Relaxed structures: BaRh3Zn2

Biaxial strain was applied to BaRh3Zn2 in the (0001) plane. Positive strain is tensile. Indices refer to the conventional cell of the ordered crystal (P6/mmm). The atoms and the rest of the lattice relaxed, so that the only stress is the imposed one.

BaRh3Zn2 (P6/mmm), relaxed in PBEsol (GPAW):
{"group": "P6/mmm", "cell": {"a": 5.567, "c": 3.974}, "sites": [["Ba", "1a", 0, 0, 0], ["Rh", "3g", 0, 0.5, 0.5], ["Zn", "2c", "1/3", "2/3", 0]]}

BaRh3Zn2 (P6/mmm), relaxed in LDA (VASP):
{"group": "P6/mmm", "cell": {"a": 5.501, "c": 3.929}, "sites": [["Ba", "1a", 0, 0, 0], ["Rh", "3g", 0, 0.5, 0.5], ["Zn", "2c", "1/3", "2/3", 0]]}

BaRh3Zn2 (P6/mmm), relaxed in r2SCAN+SOC (our DFT code):
{"group": "P6/mmm", "cell": {"a": 5.622, "c": 3.962}, "sites": [["Ba", "1a", 0, 0, 0], ["Rh", "3g", 0, 0.5, 0.5], ["Zn", "2c", "1/3", "2/3", 0]]}

BaRh3Zn2 (P6/mmm), relaxed in vdW-DF-C09 (SIESTA):
{"group": "P6/mmm", "cell": {"a": 5.554, "c": 3.996}, "sites": [["Ba", "1a", 0, 0, 0], ["Rh", "3g", 0, 0.5, 0.5], ["Zn", "2c", "1/3", "2/3", 0]]}

BaRh3Zn2 (P6/mmm), -1.2% biaxial strain in the (0001) plane, relaxed in r2SCAN (our DFT code):
{"group": "P6/mmm", "cell": {"a": 5.556, "c": 3.993}, "sites": [["Ba", "1a", 0, 0, 0], ["Rh", "3g", 0, 0.5, 0.5], ["Zn", "2c", "1/3", "2/3", 0]]}

BaRh3Zn2 (P6/mmm), -1.2% biaxial strain in the (0001) plane, relaxed in PBEsol (GPAW):
{"group": "P6/mmm", "cell": {"a": 5.5, "c": 4.01}, "sites": [["Ba", "1a", 0, 0, 0], ["Rh", "3g", 0, 0.5, 0.5], ["Zn", "2c", "1/3", "2/3", 0]]}

BaRh3Zn2 (P6/mmm), -1.2% biaxial strain in the (0001) plane, relaxed in LDA (VASP):
{"group": "P6/mmm", "cell": {"a": 5.435, "c": 3.966}, "sites": [["Ba", "1a", 0, 0, 0], ["Rh", "3g", 0, 0.5, 0.5], ["Zn", "2c", "1/3", "2/3", 0]]}

BaRh3Zn2 (P6/mmm), -1.2% biaxial strain in the (0001) plane, relaxed in r2SCAN+SOC (our DFT code):
{"group": "P6/mmm", "cell": {"a": 5.555, "c": 3.999}, "sites": [["Ba", "1a", 0, 0, 0], ["Rh", "3g", 0, 0.5, 0.5], ["Zn", "2c", "1/3", "2/3", 0]]}

BaRh3Zn2 (P6/mmm), -1.2% biaxial strain in the (0001) plane, relaxed in HSE06 (our DFT code):
{"group": "P6/mmm", "cell": {"a": 5.578, "c": 3.977}, "sites": [["Ba", "1a", 0, 0, 0], ["Rh", "3g", 0, 0.5, 0.5], ["Zn", "2c", "1/3", "2/3", 0]]}

BaRh3Zn2 (P6/mmm), -1.2% biaxial strain in the (0001) plane, relaxed in vdW-DF-C09 (SIESTA):
{"group": "P6/mmm", "cell": {"a": 5.487, "c": 4.031}, "sites": [["Ba", "1a", 0, 0, 0], ["Rh", "3g", 0, 0.5, 0.5], ["Zn", "2c", "1/3", "2/3", 0]]}

BaRh3Zn2 (P6/mmm), -2.4% biaxial strain in the (0001) plane, relaxed in r2SCAN (our DFT code):
{"group": "P6/mmm", "cell": {"a": 5.489, "c": 4.03}, "sites": [["Ba", "1a", 0, 0, 0], ["Rh", "3g", 0, 0.5, 0.5], ["Zn", "2c", "1/3", "2/3", 0]]}

BaRh3Zn2 (P6/mmm), -2.4% biaxial strain in the (0001) plane, relaxed in PBEsol (GPAW):
{"group": "P6/mmm", "cell": {"a": 5.433, "c": 4.046}, "sites": [["Ba", "1a", 0, 0, 0], ["Rh", "3g", 0, 0.5, 0.5], ["Zn", "2c", "1/3", "2/3", 0]]}

BaRh3Zn2 (P6/mmm), -2.4% biaxial strain in the (0001) plane, relaxed in LDA (VASP):
{"group": "P6/mmm", "cell": {"a": 5.369, "c": 4.003}, "sites": [["Ba", "1a", 0, 0, 0], ["Rh", "3g", 0, 0.5, 0.5], ["Zn", "2c", "1/3", "2/3", 0]]}

BaRh3Zn2 (P6/mmm), -2.4% biaxial strain in the (0001) plane, relaxed in r2SCAN+SOC (our DFT code):
{"group": "P6/mmm", "cell": {"a": 5.488, "c": 4.036}, "sites": [["Ba", "1a", 0, 0, 0], ["Rh", "3g", 0, 0.5, 0.5], ["Zn", "2c", "1/3", "2/3", 0]]}

BaRh3Zn2 (P6/mmm), -2.4% biaxial strain in the (0001) plane, relaxed in HSE06 (our DFT code):
{"group": "P6/mmm", "cell": {"a": 5.511, "c": 4.015}, "sites": [["Ba", "1a", 0, 0, 0], ["Rh", "3g", 0, 0.5, 0.5], ["Zn", "2c", "1/3", "2/3", 0]]}

BaRh3Zn2 (P6/mmm), -2.4% biaxial strain in the (0001) plane, relaxed in vdW-DF-C09 (SIESTA):
{"group": "P6/mmm", "cell": {"a": 5.42, "c": 4.065}, "sites": [["Ba", "1a", 0, 0, 0], ["Rh", "3g", 0, 0.5, 0.5], ["Zn", "2c", "1/3", "2/3", 0]]}

BaRh3Zn2 (P6/mmm), -3.6% biaxial strain in the (0001) plane, relaxed in r2SCAN (our DFT code):
{"group": "P6/mmm", "cell": {"a": 5.422, "c": 4.066}, "sites": [["Ba", "1a", 0, 0, 0], ["Rh", "3g", 0, 0.5, 0.5], ["Zn", "2c", "1/3", "2/3", 0]]}

BaRh3Zn2 (P6/mmm), -3.6% biaxial strain in the (0001) plane, relaxed in PBEsol (GPAW):
{"group": "P6/mmm", "cell": {"a": 5.366, "c": 4.084}, "sites": [["Ba", "1a", 0, 0, 0], ["Rh", "3g", 0, 0.5, 0.5], ["Zn", "2c", "1/3", "2/3", 0]]}

BaRh3Zn2 (P6/mmm), -3.6% biaxial strain in the (0001) plane, relaxed in LDA (VASP):
{"group": "P6/mmm", "cell": {"a": 5.302, "c": 4.041}, "sites": [["Ba", "1a", 0, 0, 0], ["Rh", "3g", 0, 0.5, 0.5], ["Zn", "2c", "1/3", "2/3", 0]]}

BaRh3Zn2 (P6/mmm), -3.6% biaxial strain in the (0001) plane, relaxed in r2SCAN+SOC (our DFT code):
{"group": "P6/mmm", "cell": {"a": 5.42, "c": 4.072}, "sites": [["Ba", "1a", 0, 0, 0], ["Rh", "3g", 0, 0.5, 0.5], ["Zn", "2c", "1/3", "2/3", 0]]}

BaRh3Zn2 (P6/mmm), -3.6% biaxial strain in the (0001) plane, relaxed in HSE06 (our DFT code):
{"group": "P6/mmm", "cell": {"a": 5.443, "c": 4.05}, "sites": [["Ba", "1a", 0, 0, 0], ["Rh", "3g", 0, 0.5, 0.5], ["Zn", "2c", "1/3", "2/3", 0]]}

BaRh3Zn2 (P6/mmm), -3.6% biaxial strain in the (0001) plane, relaxed in vdW-DF-C09 (SIESTA):
{"group": "P6/mmm", "cell": {"a": 5.354, "c": 4.102}, "sites": [["Ba", "1a", 0, 0, 0], ["Rh", "3g", 0, 0.5, 0.5], ["Zn", "2c", "1/3", "2/3", 0]]}

BaRh3Zn2 (P6/mmm), -3.6% biaxial strain in the (0001) plane, other dimensions held, relaxed in r2SCAN (our DFT code):
{"group": "P6/mmm", "cell": {"a": 5.422, "c": 3.956}, "sites": [["Ba", "1a", 0, 0, 0], ["Rh", "3g", 0, 0.5, 0.5], ["Zn", "2c", "1/3", "2/3", 0]]}

BaRh3Zn2 (P6/mmm), -3.6% biaxial strain in the (0001) plane, other dimensions held, relaxed in PBEsol (GPAW):
{"group": "P6/mmm", "cell": {"a": 5.366, "c": 3.974}, "sites": [["Ba", "1a", 0, 0, 0], ["Rh", "3g", 0, 0.5, 0.5], ["Zn", "2c", "1/3", "2/3", 0]]}

BaRh3Zn2 (P6/mmm), -3.6% biaxial strain in the (0001) plane, other dimensions held, relaxed in LDA (VASP):
{"group": "P6/mmm", "cell": {"a": 5.302, "c": 3.929}, "sites": [["Ba", "1a", 0, 0, 0], ["Rh", "3g", 0, 0.5, 0.5], ["Zn", "2c", "1/3", "2/3", 0]]}

BaRh3Zn2 (P6/mmm), -3.6% biaxial strain in the (0001) plane, other dimensions held, relaxed in r2SCAN+SOC (our DFT code):
{"group": "P6/mmm", "cell": {"a": 5.42, "c": 3.962}, "sites": [["Ba", "1a", 0, 0, 0], ["Rh", "3g", 0, 0.5, 0.5], ["Zn", "2c", "1/3", "2/3", 0]]}

BaRh3Zn2 (P6/mmm), -3.6% biaxial strain in the (0001) plane, other dimensions held, relaxed in HSE06 (our DFT code):
{"group": "P6/mmm", "cell": {"a": 5.443, "c": 3.942}, "sites": [["Ba", "1a", 0, 0, 0], ["Rh", "3g", 0, 0.5, 0.5], ["Zn", "2c", "1/3", "2/3", 0]]}

BaRh3Zn2 (P6/mmm), -3.6% biaxial strain in the (0001) plane, other dimensions held, relaxed in vdW-DF-C09 (SIESTA):
{"group": "P6/mmm", "cell": {"a": 5.354, "c": 3.996}, "sites": [["Ba", "1a", 0, 0, 0], ["Rh", "3g", 0, 0.5, 0.5], ["Zn", "2c", "1/3", "2/3", 0]]}
